Relaxed structures: TiTaCo8Cu2

The amount of Au in TiTaCo8Cu2 was varied, by putting it in place of one Co atom (site 4 of 4) in cells of 36 and 12 atoms. In each cell the atoms and the lattice relaxed.

Au substituting for Co (site 4 of 4) in TiTaCo8Cu2 (R3m), 4.17% Au, spin-polarized, relaxed in PBEsol:
36
Lattice="-0.0005 7.9813 -0.0033 -6.9128 3.9911 -0.0066 -2.2988 1.3272 7.6387" pbc="T T T"
Cu -4.605 7.984 0.016
Cu -6.913 11.968 0.013
Co -4.621 5.328 0.461
Co -2.338 9.231 0.465
Co -6.86 9.381 0.461
Ti -2.302 6.656 0.912
Ti -4.612 10.637 0.909
Ti -6.911 6.651 0.967
Co -2.306 2.652 2.229
Co -3.456 4.655 2.234
Co -1.146 4.661 2.229
Co -5.763 4.658 2.389
Co -4.612 6.652 2.389
Co -3.46 8.639 2.408
Co -1.153 8.64 2.4
Co -5.756 8.65 2.396
Co -6.908 10.649 2.404
Cu -6.877 6.631 3.789
Cu -2.3 6.691 3.778
Cu -4.641 10.619 3.775
Co -6.898 3.999 4.287
Au -2.309 3.994 4.272
Co -4.608 7.965 4.287
Ta -4.671 5.357 4.819
Ta -2.301 9.234 4.817
Ta -6.844 9.347 4.814
Co -5.75 3.319 6.214
Co -6.912 5.323 6.212
Co -5.762 7.315 6.212
Co -3.446 7.311 6.214
Co -4.601 9.307 6.185
Co -8.057 11.303 6.181
Co -3.46 3.315 6.345
Co -2.297 5.329 6.345
Co -8.058 7.313 6.314
Cu -4.614 5.324 7.616

Au substituting for Co (site 4 of 4) in TiTaCo8Cu2 (R3m), 12.5% Au, spin-polarized, relaxed in PBEsol:
12
Lattice="-2.3074 3.9966 0 2.3074 3.9966 0 -2.3074 -1.3322 -7.9218" pbc="T T T"
Cu 0 2.664 -7.878
Co -2.307 3.997 -7.444
Ti -2.307 1.332 -7.021
Co -3.459 3.332 -5.567
Co -1.156 3.332 -5.567
Co -2.307 5.326 -5.567
Cu -2.307 1.332 -4.149
Au 0 2.664 -3.476
Ta -2.307 3.997 -2.711
Co -1.161 1.994 -1.364
Co 0 4.006 -1.364
Co -1.146 5.99 -1.364
